Relaxed structures: AgInSn

In AgInSn, every Ag atom was replaced by Cu or Au. Each began in the structure of AgInSn, and the atoms and the lattice relaxed within its symmetry.

CuInSn (P3m1), held on the lattice of AgInSn, relaxed in PBE (VASP):
{"group": "P3m1", "cell": {"a": 3.384, "c": 7.266}, "sites": [["Cu", "1a", 0, 0, 0.6697], ["In", "1c", "2/3", "1/3", 0.3808], ["Sn", "1b", "1/3", "2/3", 0.9495]]}
